Computed properties of MgSnB4 (P6/mmm)

This crystal was built from MgAlB4 (P6/mmm) by replacing Al by Sn.

How was it computed?
We optimised the atoms and lattice with plane-wave r2SCAN in VASP, keeping the symmetry. We then ran RPA@r2SCAN (VASP) on the result. For comparison we relaxed it with PBEsol (GPAW).

Computing times, on virtual CPUs of a shared Intel Xeon server
Method | k-points | One run
r2SCAN (VASP) | 15×15×6 | not given
r2SCAN (GPAW) | 15×15×6 | 2 min on 4 CPUs
PBEsol (GPAW) | 15×15×6 | 1.7 min on 2 CPUs
r2SCAN+D3(BJ) (GPAW) | 15×15×6 | 3.8 min on 2 CPUs
mBEEF (VASP) | 15×15×6 | not given
HSE06 (VASP) | 12×12×6 | not given
HSE12 (VASP) | 12×12×6 | not given
RPA@r2SCAN (VASP) | n/a | not given
One run is the wall time to compute the 6-atom cell from scratch, at fixed geometry with those k-points, plus any analysis of its bands, orbitals and charges, which differs between methods. HSE06 (VASP) takes its exact exchange from every second k-point along each axis. HSE12 (VASP) takes its exact exchange from every second k-point along each axis. The RPA's time for a cell covers about twenty starts of its program, on the primitive cell and several k-meshes, which count as one run.

A machine-learned potential finds that this structure, once disturbed, distorts and gains at least 73 meV per atom. The RPA's numerical error is about 5 meV per atom in a crystal with a clear gap and 15 in one without, or at times three times that, so it doesn't resolve smaller differences. The density of states is a broadened average over interpolated bands, and can be 20% or more from the value at the Fermi level itself.

What does the calculation predict?
Formation energy (eV/atom): r2SCAN gives 0.263, PBEsol gives 0.228, RPA@r2SCAN gives 0.229
Volume per atom (Å³): r2SCAN gives 11.22, PBEsol gives 10.76
Bulk modulus (GPa): PBEsol gives 121
Density of states at E_F (states/eV per atom): r2SCAN gives 0.27, PBEsol gives 0.27

It has no band gap in r2SCAN. It has none in HSE06 or HSE12 either.

What is known of its stability?
At 0 K, PBEsol finds it unstable, with imaginary vibration at the zone centre (down to 35i cm⁻¹). In r2SCAN it is unstable against its elements.

Where are the atoms?
data_MgSnB4
_symmetry_space_group_name_H-M 'P6/mmm'
_symmetry_Int_Tables_number 191
_cell_length_a 3.093
_cell_length_b 3.093
_cell_length_c 8.123
_cell_angle_alpha 90
_cell_angle_beta 90
_cell_angle_gamma 120
loop_
_atom_site_label
_atom_site_fract_x
_atom_site_fract_y
_atom_site_fract_z
B1 0.3333 0.6667 0.212
Mg1 0 0 0
Sn1 0 0 0.5